Tetragonal NbV4Mn5 from first principles

The starting structure is a calculated one from the Alexandria database (agm003649036).

r2SCAN: meta-GGA DFT (our DFT code), gave the structure
HSE06: hybrid DFT (our DFT code), at the r2SCAN geometry
PBEsol: plane-wave DFT (our DFT code), relaxed for itself
SevenNet-l3i5: machine-learned potential, relaxed for itself

Computing times, on virtual CPUs of a shared AMD EPYC server
Method | k-points | One run
r2SCAN (our DFT code) | 12×12×3 | 63 s on 1 CPU
r2SCAN (VASP) | 12×12×3 | not given
PBEsol (our DFT code) | 12×12×3 | 46 s on 1 CPU
r2SCAN+rVV10 (our DFT code) | 12×12×3 | 46 s on 1 CPU
HSE06 (our DFT code) | 11×11×3 | 44 s on 8 CPUs
HSEsol (our DFT code) | 11×11×3 | 58 s on 8 CPUs
SevenNet-l3i5 | n/a | under 1 s on 1 CPU
One run is the wall time to compute the 10-atom cell from scratch, at fixed geometry with those k-points, plus any analysis of its bands, orbitals and charges, which differs between methods.

The properties listed below are for a state with no moment on Mn. The formation energy's elemental references include antiferromagnetic fcc Mn. HSE06 tends to make a metal's bands too wide and its moments too large, so a GGA is often nearer to measurement. The density of states is a broadened average over interpolated bands, and can be 20% or more from the value at the Fermi level itself.

The crystal is tetragonal (P4/mmm). Its primitive cell in fractional coordinates:
a, b, c = 2.893, 2.893, 14.517 Å; α, β, γ = 90°, 90°, 90°
V 0 0 0.2065
V 0 0 0.7935
V 0 0 0.4023
V 0 0 0.5977
Mn 0.5 0.5 0.5
Mn 0.5 0.5 0.11
Mn 0.5 0.5 0.89
Mn 0.5 0.5 0.3046
Mn 0.5 0.5 0.6954
Nb 0 0 0

Property | Method and value
Formation energy (eV/atom) | r2SCAN gives −0.095, PBEsol gives −0.265, SevenNet-l3i5 gives −0.277
Volume per atom (Å³) | r2SCAN gives 12.15, PBEsol gives 11.92, SevenNet-l3i5 gives 12.25
Bulk modulus (GPa) | PBEsol gives 256, SevenNet-l3i5 gives 240
Density of states at E_F (states/eV per atom) | r2SCAN gives 0.29, HSE06 gives 0.18, PBEsol gives 0.42
Shear modulus (GPa) | PBEsol gives 112, SevenNet-l3i5 gives 48
Debye temperature from elasticity (K) | PBEsol gives 547, SevenNet-l3i5 gives 363

It has no band gap in r2SCAN, and the states at the Fermi level are mainly Mn d and V d. It has none in HSE06 or HSEsol either.

At 0 K, PBEsol finds no imaginary vibration at the zone centre.